Relaxed structures: In2GaAlO6

In In2GaAlO6, every In atom was replaced by Sc or Lu. Each began in the structure of In2GaAlO6, and the atoms and the lattice relaxed within its symmetry.

Sc2GaAlO6 (Cm), relaxed in LDA (VASP):
{"group": "Cm", "cell": {"a": 11.464, "b": 3.073, "c": 5.79, "beta": 94.24}, "sites": [["Al", "2a", 0.1512, 0.5, 0.3448], ["Ga", "2a", 0.1195, 0, 0.8362], ["O", "2a", 0.0146, 0.5, 0.8405], ["O", "2a", 0.1361, 0, 0.1462], ["O", "2a", 0.1675, 0, 0.5528], ["O", "2a", 0.3108, 0.5, 0.3644], ["O", "2a", 0.3196, 0.5, 0.8396], ["O", "2a", 0.4887, 0, 0.3412], ["Sc", "2a", 0.3592, 0, 0.6052], ["Sc", "2a", 0.4326, 0.5, 0.1291]]}

Sc2GaAlO6 (Cm), held on the lattice of In2GaAlO6, relaxed in LDA (VASP):
{"group": "Cm", "cell": {"a": 11.867, "b": 3.133, "c": 5.933, "beta": 96.23}, "sites": [["Al", "2a", 0.3489, 0, 0.6556], ["Ga", "2a", 0.3917, 0.5, 0.1711], ["O", "2a", 0.0103, 0.5, 0.6631], ["O", "2a", 0.1641, 0, 0.1605], ["O", "2a", 0.1911, 0, 0.6313], ["O", "2a", 0.3303, 0.5, 0.44], ["O", "2a", 0.3689, 0.5, 0.8568], ["O", "2a", 0.4816, 0, 0.1804], ["Sc", "2a", 0.0702, 0, 0.8541], ["Sc", "2a", 0.1428, 0.5, 0.3869]]}
